Relaxed structures: Pb2ZrTiO6

A uniaxial stress strained Pb2ZrTiO6 along [110]. Positive strain is tensile. Indices refer to the conventional cell of the ordered crystal (P4mm). On the tetragonal axes of the simpler crystal in which Ti and Zr aren't told apart, [110] is of the type <100>. The atoms and the rest of the lattice relaxed, so that the only stress is the imposed one.

Pb2ZrTiO6 (P4mm), -1% uniaxial strain along [110], relaxed in PBE (GPAW) (doubtful):
{"group": "Cmm2", "cell": {"a": 7.934, "b": 7.999, "c": 4.507}, "sites": [["O", "2a", 0, 0, 0.015], ["O", "2b", 0, 0.5, 0.9742], ["O", "4d", 0.2425, 0.5, 0.4827], ["O", "4e", 0, 0.2571, 0.4857], ["Pb", "4c", 0.25, 0.25, 0.1427], ["Ti", "2b", 0, 0.5, 0.5863], ["Zr", "2a", 0, 0, 0.5827]]}

Pb2ZrTiO6 (P4mm), -0.5% uniaxial strain along [110], relaxed in PBE (GPAW) (doubtful):
{"group": "Cmm2", "cell": {"a": 7.974, "b": 8.004, "c": 4.47}, "sites": [["O", "2a", 0, 0, 0.0168], ["O", "2b", 0, 0.5, 0.9763], ["O", "4d", 0.2426, 0.5, 0.4843], ["O", "4e", 0, 0.2573, 0.4857], ["Pb", "4c", 0.25, 0.25, 0.1411], ["Ti", "2b", 0, 0.5, 0.5851], ["Zr", "2a", 0, 0, 0.58]]}

Pb2ZrTiO6 (P4mm), +0.5% uniaxial strain along [110], relaxed in PBE (GPAW) (doubtful):
{"group": "Cmm2", "cell": {"a": 8.007, "b": 8.054, "c": 4.412}, "sites": [["O", "2a", 0, 0, 0.9804], ["O", "2b", 0, 0.5, 0.0205], ["O", "4d", 0.2425, 0.5, 0.5146], ["O", "4e", 0, 0.2573, 0.5127], ["Pb", "4c", 0.25, 0.25, 0.8612], ["Ti", "2b", 0, 0.5, 0.4171], ["Zr", "2a", 0, 0, 0.4246]]}

Pb2ZrTiO6 (P4mm), +1% uniaxial strain along [110], relaxed in PBE (GPAW) (doubtful):
{"group": "Cmm2", "cell": {"a": 8.005, "b": 8.094, "c": 4.389}, "sites": [["O", "2a", 0, 0, 0.9795], ["O", "2b", 0, 0.5, 0.0193], ["O", "4d", 0.2423, 0.5, 0.5149], ["O", "4e", 0, 0.2571, 0.5114], ["Pb", "4c", 0.25, 0.25, 0.8619], ["Ti", "2b", 0, 0.5, 0.418], ["Zr", "2a", 0, 0, 0.4266]]}

Pb2ZrTiO6 (P4mm), +1% uniaxial strain along [110], other dimensions held, relaxed in PBE (GPAW) (doubtful):
{"group": "Cmm2", "cell": {"a": 8.014, "b": 8.094, "c": 4.427}, "sites": [["O", "2a", 0, 0, 0.9824], ["O", "2b", 0, 0.5, 0.0226], ["O", "4d", 0.2424, 0.5, 0.5156], ["O", "4e", 0, 0.2571, 0.5124], ["Pb", "4c", 0.25, 0.25, 0.8585], ["Ti", "2b", 0, 0.5, 0.4172], ["Zr", "2a", 0, 0, 0.4243]]}
